Relaxed structures: In4Ga2AlAs7

One point defect at a time was put into In4Ga2AlAs7: Ga vacancy (site 1 of 2); As vacancy (site 1 of 7); Ga interstitial. The perfect cell has 42 atoms. Its lattice was held, and the atoms relaxed.

In4Ga2AlAs7 (Cm), relaxed in r2SCAN:
{"group": "Cm", "cell": {"a": 7.252, "b": 4.187, "c": 24.117, "beta": 95.75}, "sites": [["Al", "2a", 0.2522, 0, 0.7566], ["As", "2a", 0.0754, 0.5, 0.726], ["As", "2a", 0.1419, 0, 0.4258], ["As", "2a", 0.2143, 0.5, 0.1428], ["As", "2a", 0.2864, 0, 0.8591], ["As", "2a", 0.3585, 0.5, 0.5754], ["As", "2a", 0.4254, 0, 0.2763], ["As", "2a", 0.4976, 0.5, 0.9928], ["Ga", "2a", 0.3914, 0, 0.1743], ["Ga", "2a", 0.4636, 0.5, 0.8908], ["In", "2a", 0.0385, 0.5, 0.6156], ["In", "2a", 0.1054, 0, 0.3161], ["In", "2a", 0.1775, 0.5, 0.0326], ["In", "2a", 0.3219, 0.5, 0.4658]]}

In4Ga2AlAs7 (Cm), relaxed in PBEsol:
{"group": "Cm", "cell": {"a": 7.235, "b": 4.177, "c": 24.042, "beta": 95.76}, "sites": [["Al", "2a", 0.2477, 0.5, 0.2434], ["As", "2a", 0.0024, 0, 0.0072], ["As", "2a", 0.0746, 0.5, 0.7238], ["As", "2a", 0.1415, 0, 0.4245], ["As", "2a", 0.2135, 0.5, 0.1406], ["As", "2a", 0.2858, 0, 0.8572], ["As", "2a", 0.3581, 0.5, 0.5742], ["As", "2a", 0.4246, 0, 0.274], ["Ga", "2a", 0.0365, 0, 0.1094], ["Ga", "2a", 0.1088, 0.5, 0.8262], ["In", "2a", 0.1781, 0, 0.534], ["In", "2a", 0.3225, 0, 0.9674], ["In", "2a", 0.3946, 0.5, 0.6838], ["In", "2a", 0.4614, 0, 0.3842]]}

A neutral Ga vacancy (site 1 of 2) in In4Ga2AlAs7 (Cm), 42-atom cell, relaxed in r2SCAN:
41
Lattice="0 7.2519 0 6.2803 3.6259 0 -2.0934 -1.2086 -23.9955" pbc="T T T"
As 0.022 2.305 -23.991
As 4.101 2.492 -23.991
In 3.897 7.085 -23.273
In 1.95 4.077 -23.213
In 0.319 6.902 -23.213
As 2.083 3.639 -20.553
As 0.006 7.236 -20.553
As 4.176 7.245 -20.579
Ga 0.005 4.838 -19.779
Ga 4.172 4.841 -19.811
Ga 2.092 8.444 -19.811
As 2.092 1.217 -17.344
As -0.012 4.827 -17.32
As 4.194 4.83 -17.344
In -0.002 2.411 -16.373
In 4.18 2.419 -16.373
In 2.096 6.045 -16.401
As 0.001 2.418 -13.729
As 4.188 2.418 -13.729
As 2.096 6.045 -13.748
In 2.095 3.631 -12.779
In 0.005 7.251 -12.779
In 4.185 7.251 -12.775
As 0.002 0.003 -10.133
As 2.097 3.627 -10.133
As 4.19 7.254 -10.126
In 2.094 1.209 -9.169
In 0.007 4.839 -9.173
In 4.188 4.835 -9.169
As 2.091 1.212 -6.499
As 0.016 4.844 -6.506
As 4.189 4.831 -6.499
Al -0.009 2.431 -5.79
Al 2.112 6.054 -5.761
Al 4.194 9.654 -5.79
As 0.009 2.443 -3.318
As 2.127 6.062 -3.276
As 4.214 9.664 -3.318
Ga 0.009 0.025 -2.417
Ga 2.12 3.621 -2.417
As 4.24 7.283 -2.318

A neutral Ga vacancy (site 1 of 2) in In4Ga2AlAs7 (Cm), 42-atom cell, relaxed in PBEsol:
41
Lattice="0 7.2351 0 6.2658 3.6176 0 -2.0886 -1.2059 -23.921" pbc="T T T"
As 0.008 2.384 -23.901
As 4.158 2.433 -23.901
In 2.059 4.055 -23.194
In 0.364 6.991 -23.194
In 3.825 7.032 -23.207
As 2.084 3.634 -20.527
As 0.012 7.223 -20.527
As 4.159 7.225 -20.532
Ga 0.007 4.828 -19.761
Ga 4.163 4.828 -19.768
Ga 2.085 8.427 -19.768
As 2.086 1.219 -17.302
As -0.015 4.815 -17.297
As 4.187 4.815 -17.302
In 2.088 6.029 -16.367
In -0.003 2.409 -16.326
In 4.174 2.41 -16.326
As -0.001 2.413 -13.689
As 2.09 6.03 -13.717
As 4.178 9.646 -13.689
In 2.089 3.624 -12.738
In 0.006 7.232 -12.738
In 4.172 7.232 -12.731
As 0.002 0.001 -10.098
As 2.09 3.619 -10.098
As 4.177 7.235 -10.086
In 2.086 1.209 -9.129
In 0.005 4.826 -9.13
In 4.178 4.82 -9.129
As 2.077 1.211 -6.466
As 0.012 4.83 -6.468
As 4.176 4.811 -6.466
Al -0.019 2.423 -5.744
Al 2.107 6.04 -5.736
Al 4.178 9.625 -5.744
As -0.01 2.425 -3.267
As 2.116 6.045 -3.255
As 4.183 9.631 -3.267
Ga 0.005 0.005 -2.407
Ga 2.096 3.619 -2.407
As 4.194 7.245 -2.227

A neutral As vacancy (site 1 of 7) in In4Ga2AlAs7 (Cm), 42-atom cell, spin-polarized, relaxed in r2SCAN:
41
Lattice="0 7.2519 0 6.2803 3.6259 0 -2.0934 -1.2086 -23.9955" pbc="T T T"
In 2.11 4.031 -23.321
In 3.809 7.034 -23.322
In 0.359 7.064 -23.321
As 2.095 3.646 -20.64
As 0.018 7.243 -20.64
As 4.167 7.241 -20.642
Ga 0.009 4.84 -19.88
Ga 4.178 4.84 -19.874
Ga 2.094 8.45 -19.874
As 2.094 1.223 -17.404
As -0.011 4.829 -17.408
As 4.199 4.828 -17.404
In 2.094 6.043 -16.469
In 0 2.419 -16.433
In 4.188 9.669 -16.433
As -0.001 2.418 -13.783
As 2.094 6.043 -13.808
As 4.187 9.668 -13.783
In 2.093 3.632 -12.828
In 0.005 7.249 -12.828
In 4.181 7.249 -12.823
As 2.093 3.627 -10.175
As 0.001 7.251 -10.175
As 4.186 7.251 -10.167
In 2.091 1.211 -9.205
In 0.002 4.836 -9.205
In 4.187 4.831 -9.205
As 2.091 1.21 -6.531
As 0.001 4.835 -6.53
As 4.187 4.831 -6.531
Al -0.003 2.418 -5.789
Al 2.096 6.045 -5.792
Al 4.186 9.666 -5.789
As 0.02 2.405 -3.298
As 4.186 2.441 -3.298
As 2.072 6.031 -3.302
Ga 4.186 7.251 -2.859
Ga 2.092 3.627 -2.453
Ga 0.001 7.25 -2.453
As 2.089 3.641 -0.031
As 0.01 7.24 -0.031

A neutral As vacancy (site 1 of 7) in In4Ga2AlAs7 (Cm), 42-atom cell, spin-polarized, relaxed in PBEsol:
41
Lattice="0 7.2351 0 6.2658 3.6176 0 -2.0886 -1.2059 -23.921" pbc="T T T"
In 2.102 4.048 -23.279
In 0.38 7.032 -23.279
In 3.807 7.021 -23.269
As 2.091 3.642 -20.602
As 0.022 7.225 -20.602
As 4.159 7.224 -20.595
Ga 0.013 4.831 -19.838
Ga 4.17 4.828 -19.836
Ga 2.089 8.432 -19.836
As 2.089 1.223 -17.365
As -0.012 4.816 -17.367
As 4.193 4.815 -17.365
In 0 2.413 -16.385
In 2.09 6.03 -16.432
In 4.179 9.646 -16.385
As 2.089 6.03 -13.775
As -0.002 2.413 -13.743
As 4.177 9.644 -13.743
In 2.088 3.625 -12.789
In 0.006 7.231 -12.789
In 4.17 7.231 -12.779
As 2.087 3.619 -10.143
As 0 7.234 -10.143
As 4.176 7.234 -10.131
In 2.084 1.209 -9.169
In 0.002 4.825 -9.169
In 4.177 4.818 -9.169
As 2.079 1.209 -6.503
As 0.004 4.826 -6.503
As 4.175 4.813 -6.503
Al -0.014 2.417 -5.757
Al 2.098 6.034 -5.761
Al 4.174 9.632 -5.757
As 0.013 2.399 -3.266
As 4.173 2.429 -3.266
As 2.066 6.016 -3.271
Ga 4.171 7.232 -2.731
Ga 2.084 3.617 -2.445
Ga -0.003 7.232 -2.445
As 2.09 3.627 -0.021
As 0.009 7.232 -0.021

A neutral Ga interstitial in In4Ga2AlAs7 (Cm), 42-atom cell, relaxed in r2SCAN:
43
Lattice="0 7.2519 0 6.2803 3.6259 0 -2.0934 -1.2086 -23.9955" pbc="T T T"
As 2.089 6.041 -23.902
In -0.051 0.025 -23.087
In 2.089 3.569 -23.087
In 4.228 7.276 -23.084
As -0.011 0.002 -20.465
As 2.089 3.615 -20.465
As 4.19 7.254 -20.462
Ga -0.001 4.834 -19.748
Ga 4.181 4.833 -19.749
Ga 2.089 8.456 -19.749
As 0.002 4.836 -17.307
As 4.181 4.835 -17.308
As 2.091 8.456 -17.308
In -0.003 2.416 -16.379
In 2.092 6.043 -16.366
In 4.184 9.667 -16.379
As -0.005 2.417 -13.756
As 4.184 9.665 -13.756
As 2.094 6.044 -13.747
In -0.004 -0.001 -12.823
In 2.091 3.623 -12.823
In 4.187 7.252 -12.809
As 2.096 3.629 -10.196
As 0.004 7.253 -10.196
As 4.19 7.254 -10.183
In 2.092 1.214 -9.258
In 0.007 4.838 -9.257
In 4.191 4.83 -9.258
As -0.003 4.833 -6.603
As 4.188 4.838 -6.604
As 2.097 8.46 -6.604
Al 0.058 2.387 -5.828
Al 4.189 2.483 -5.828
Al 2.039 6.012 -5.829
Ga 4.183 7.249 -4.831
As 0.036 2.398 -3.298
As 4.188 2.458 -3.298
As 2.07 6.03 -3.301
Ga 0.012 0.008 -2.549
Ga 2.106 3.633 -2.549
Ga 4.203 7.261 -2.288
As 2.088 3.624 -0.105
As -0.004 7.248 -0.105

A neutral Ga interstitial in In4Ga2AlAs7 (Cm), 42-atom cell, relaxed in PBEsol:
43
Lattice="0 7.2351 0 6.2658 3.6176 0 -2.0886 -1.2059 -23.921" pbc="T T T"
As 2.082 6.026 -23.807
In -0.058 0.026 -23.01
In 2.082 3.555 -23.01
In 4.22 7.26 -23.007
As -0.013 0.002 -20.396
As 2.084 3.606 -20.396
As 4.181 7.237 -20.393
Ga -0.001 4.823 -19.689
Ga 4.17 4.822 -19.69
Ga 2.084 8.436 -19.69
As 0.002 4.825 -17.251
As 4.17 4.824 -17.252
As 2.085 8.435 -17.252
In -0.003 2.411 -16.327
In 2.087 6.028 -16.311
In 4.175 9.645 -16.327
As -0.005 2.411 -13.713
As 2.088 6.029 -13.701
As 4.174 9.643 -13.713
In -0.005 0 -12.781
In 2.086 3.613 -12.781
In 4.177 7.235 -12.771
As 0.004 0.002 -10.162
As 2.093 3.62 -10.162
As 4.181 7.237 -10.156
In 2.09 1.21 -9.231
In 0.006 4.827 -9.231
In 4.182 4.822 -9.231
As -0.02 4.812 -6.586
As 4.182 4.853 -6.586
As 2.117 8.43 -6.586
Al 0.084 2.371 -5.813
Al 4.184 2.504 -5.813
Al 2.016 5.988 -5.813
Ga 4.178 7.236 -4.854
As 0.015 2.404 -3.287
As 4.178 2.428 -3.287
As 2.082 6.025 -3.29
Ga 0.012 0.007 -2.548
Ga 2.101 3.625 -2.548
Ga 4.19 7.243 -2.27
As 2.081 3.614 -0.106
As -0.007 7.23 -0.106
